Relaxed structures: SrGa2

In SrGa2, every Ga atom was replaced by Al or In. Each began in the structure of SrGa2, and the atoms and the lattice relaxed within its symmetry.

SrGa2 (P6/mmm), relaxed in LDA (GPAW):
{"group": "P6/mmm", "cell": {"a": 4.262, "c": 4.63}, "sites": [["Ga", "2d", "1/3", "2/3", 0.5], ["Sr", "1a", 0, 0, 0]]}

SrAl2 (P6/mmm), relaxed in LDA (GPAW):
{"group": "P6/mmm", "cell": {"a": 4.593, "c": 4.085}, "sites": [["Al", "2d", "1/3", "2/3", 0.5], ["Sr", "1a", 0, 0, 0]]}

SrIn2 (P6/mmm), unstable to distortion according to a learned potential, relaxed in PBEsol (VASP):
{"group": "P6/mmm", "cell": {"a": 5.027, "c": 3.951}, "sites": [["In", "2d", "1/3", "2/3", 0.5], ["Sr", "1a", 0, 0, 0]]}

SrIn2 (P6/mmm), unstable to distortion according to a learned potential, relaxed in LDA (GPAW):
{"group": "P6/mmm", "cell": {"a": 4.933, "c": 3.899}, "sites": [["In", "2d", "1/3", "2/3", 0.5], ["Sr", "1a", 0, 0, 0]]}

SrAl2 (P6/mmm), held on the lattice of SrGa2, relaxed in PBEsol (VASP):
{"group": "P6/mmm", "cell": {"a": 4.29, "c": 4.705}, "sites": [["Al", "2d", "1/3", "2/3", 0.5], ["Sr", "1a", 0, 0, 0]]}

SrAl2 (P6/mmm), held on the lattice of SrGa2, relaxed in LDA (GPAW):
{"group": "P6/mmm", "cell": {"a": 4.262, "c": 4.63}, "sites": [["Al", "2d", "1/3", "2/3", 0.5], ["Sr", "1a", 0, 0, 0]]}
